Relaxed structures: AuIn3

In AuIn3, every In atom was replaced by Al, Pd, Sn or Sb. Each began in the structure of AuIn3, and the atoms and the lattice relaxed within its symmetry.

AuIn3 (I4/mmm), unstable to distortion according to a learned potential, relaxed in PBEsol (VASP) (doubtful):
{"group": "I4/mmm", "cell": {"a": 4.457, "c": 9.052}, "sites": [["Au", "2a", 0, 0, 0], ["In", "2b", 0, 0, 0.5], ["In", "4d", 0, 0.5, 0.25]]}

AuAl3 (I4/mmm), unstable to distortion according to a learned potential, relaxed in PBEsol (VASP):
{"group": "I4/mmm", "cell": {"a": 4.014, "c": 8.035}, "sites": [["Al", "2b", 0, 0, 0.5], ["Al", "4d", 0, 0.5, 0.25], ["Au", "2a", 0, 0, 0]]}

AuPd3 (I4/mmm), relaxed in PBEsol (VASP):
{"group": "I4/mmm", "cell": {"a": 3.933, "c": 7.822}, "sites": [["Au", "2a", 0, 0, 0], ["Pd", "2b", 0, 0, 0.5], ["Pd", "4d", 0, 0.5, 0.25]]}

AuSb3 (I4/mmm), unstable to distortion according to a learned potential, relaxed in PBEsol (VASP):
{"group": "I4/mmm", "cell": {"a": 4.374, "c": 10.056}, "sites": [["Au", "2a", 0, 0, 0], ["Sb", "2b", 0, 0, 0.5], ["Sb", "4d", 0, 0.5, 0.25]]}

AuSn3 (I4/mmm), held on the lattice of AuIn3, relaxed in PBEsol (VASP):
{"group": "I4/mmm", "cell": {"a": 4.457, "c": 9.054}, "sites": [["Au", "2a", 0, 0, 0], ["Sn", "2b", 0, 0, 0.5], ["Sn", "4d", 0, 0.5, 0.25]]}
